Relaxed structures: NbWSSe3

Biaxial strain was applied to NbWSSe3 in the (0001) plane. Positive strain is tensile. The atoms and the rest of the lattice relaxed, so that the only stress is the imposed one.

NbWSSe3 (P3m1), +1% biaxial strain in the (0001) plane, relaxed in PBE+D3(BJ) (GPAW):
{"group": "P3m1", "cell": {"a": 3.352, "c": 12.418}, "sites": [["Nb", "1c", "2/3", "1/3", 0.7416], ["S", "1a", 0, 0, 0.6193], ["Se", "1a", 0, 0, 0.8806], ["Se", "1c", "2/3", "1/3", 0.1195], ["Se", "1c", "2/3", "1/3", 0.3862], ["W", "1a", 0, 0, 0.2528]]}

NbWSSe3 (P3m1), +2% biaxial strain in the (0001) plane, relaxed in PBE+D3(BJ) (GPAW):
{"group": "P3m1", "cell": {"a": 3.385, "c": 12.376}, "sites": [["Nb", "1c", "2/3", "1/3", 0.7416], ["S", "1a", 0, 0, 0.6201], ["Se", "1a", 0, 0, 0.8803], ["Se", "1c", "2/3", "1/3", 0.1199], ["Se", "1c", "2/3", "1/3", 0.3856], ["W", "1a", 0, 0, 0.2526]]}

NbWSSe3 (P3m1), +3% biaxial strain in the (0001) plane, relaxed in PBE+D3(BJ) (GPAW):
{"group": "P3m1", "cell": {"a": 3.418, "c": 12.332}, "sites": [["Nb", "1c", "2/3", "1/3", 0.7416], ["S", "1a", 0, 0, 0.6207], ["Se", "1a", 0, 0, 0.88], ["Se", "1c", "2/3", "1/3", 0.1202], ["Se", "1c", "2/3", "1/3", 0.385], ["W", "1a", 0, 0, 0.2524]]}

NbWSSe3 (P3m1), +3% biaxial strain in the (0001) plane, other dimensions held, relaxed in PBE+D3(BJ) (GPAW):
{"group": "P3m1", "cell": {"a": 3.418, "c": 12.456}, "sites": [["Nb", "1c", "2/3", "1/3", 0.7415], ["S", "1a", 0, 0, 0.6217], ["Se", "1a", 0, 0, 0.8788], ["Se", "1c", "2/3", "1/3", 0.1215], ["Se", "1c", "2/3", "1/3", 0.3839], ["W", "1a", 0, 0, 0.2526]]}
